Relaxed structures: HfZr2Ni3Al3

Biaxial strain was applied to HfZr2Ni3Al3 in the (001) plane. Positive strain is tensile. Indices refer to the conventional cell of the ordered crystal (Amm2). On the hexagonal axes of the simpler crystal in which Zr and Hf aren't told apart, (001) is of the type {11-20}. The atoms and the rest of the lattice relaxed, so that the only stress is the imposed one.

HfZr2Ni3Al3 (Amm2), +0.75% biaxial strain in the (001) plane, relaxed in PBEsol (VASP):
{"group": "Amm2", "cell": {"a": 3.466, "b": 11.896, "c": 6.804}, "sites": [["Al", "2a", 0, 0, 0.2491], ["Al", "4d", 0, 0.1249, 0.8749], ["Hf", "2b", 0.5, 0, 0.5911], ["Ni", "2b", 0.5, 0, 0.997], ["Ni", "4d", 0, 0.1648, 0.5009], ["Zr", "4e", 0.5, 0.2045, 0.2056]]}

HfZr2Ni3Al3 (Amm2), +1.5% biaxial strain in the (001) plane, relaxed in PBEsol (VASP):
{"group": "Amm2", "cell": {"a": 3.492, "b": 11.985, "c": 6.757}, "sites": [["Al", "2a", 0, 0, 0.2482], ["Al", "4d", 0, 0.1247, 0.8749], ["Hf", "2b", 0.5, 0, 0.5904], ["Ni", "2b", 0.5, 0, 0.9968], ["Ni", "4d", 0, 0.1647, 0.5005], ["Zr", "4e", 0.5, 0.2043, 0.2069]]}

HfZr2Ni3Al3 (Amm2), +2.25% biaxial strain in the (001) plane, relaxed in PBEsol (VASP):
{"group": "Amm2", "cell": {"a": 3.518, "b": 12.073, "c": 6.711}, "sites": [["Al", "2a", 0, 0, 0.2474], ["Al", "4d", 0, 0.1246, 0.875], ["Hf", "2b", 0.5, 0, 0.5899], ["Ni", "2b", 0.5, 0, 0.9968], ["Ni", "4d", 0, 0.1647, 0.5001], ["Zr", "4e", 0.5, 0.2042, 0.2079]]}

HfZr2Ni3Al3 (Amm2), +2.25% biaxial strain in the (001) plane, other dimensions held, relaxed in PBEsol (VASP):
{"group": "Amm2", "cell": {"a": 3.518, "b": 12.073, "c": 6.848}, "sites": [["Al", "2a", 0, 0, 0.2484], ["Al", "4d", 0, 0.1247, 0.8749], ["Hf", "2b", 0.5, 0, 0.5908], ["Ni", "2b", 0.5, 0, 0.9966], ["Ni", "4d", 0, 0.1646, 0.5007], ["Zr", "4e", 0.5, 0.2043, 0.2065]]}
